Orthorhombic Li2CaMg3Au6 from first principles

Li2CaMg3Au6 was modelled from CaMgAu2 (P4/mmm) by replacing 66.7% of the Ca by Li in an ordered pattern.

Our DFT code relaxed the cell in r2SCAN, with our DFT code's soft PAW datasets, plane waves to 500 eV, Gaussian smearing of 0.1 eV. A copy was also relaxed with PBEsol (our DFT code) and the machine-learned potential MACE-MPA-0.

Computing times, on virtual CPUs of a shared AMD EPYC server
Method | k-points | One run
r2SCAN (our DFT code) | 7×5×7 | 99 s on 1 CPU
PBEsol (our DFT code) | 7×5×7 | 57 s on 1 CPU
OFR2 (VASP) | 7×5×7 | not given
HSE03 (our DFT code) | 7×5×7 | 58 s on 12 CPUs
MACE-MPA-0 | n/a | under 1 s on 1 CPU
One run is the wall time to compute the 12-atom cell from scratch, at fixed geometry with those k-points, plus any analysis of its bands, orbitals and charges, which differs between methods.

The density of states is a broadened average over interpolated bands, and can be 20% or more from the value at the Fermi level itself.

The crystal is orthorhombic (Cmmm). Its primitive cell in extended XYZ format, in Å:
12
Lattice="-3.2677 0 3.2677 0 -6.7557 0 6.5475 0 3.2797" pbc="T T T"
Mg 0.03 -3.378 0.03
Mg 3.246 -3.378 3.246
Mg 0.004 -3.378 3.272
Li 3.236 0 6.503
Li 3.32 0 3.32
Ca 0.004 0 3.272
Au 4.829 -5.009 4.829
Au 1.726 -5.009 4.994
Au 1.638 -4.934 1.638
Au 4.829 -1.747 4.829
Au 1.726 -1.747 4.994
Au 1.638 -1.822 1.638

Property | Method and value
Formation energy (eV/atom) | r2SCAN gives −0.584, PBEsol gives −0.556, MACE-MPA-0 gives −0.589
Volume per atom (Å³) | r2SCAN gives 18.08, PBEsol gives 17.64, MACE-MPA-0 gives 18.65
Bulk modulus (GPa) | MACE-MPA-0 gives 56
Density of states within 0.4 eV of E_F (states/eV per atom) | r2SCAN gives 0.30, PBEsol gives 0.31

It has no band gap in r2SCAN. It has none in HSE03 either.

At 0 K, r2SCAN finds no imaginary vibration at the zone centre. Its r2SCAN energy of mixing from CaMgAu2 and LiMgAu2 in the P4/mmm structure is +35 meV/atom.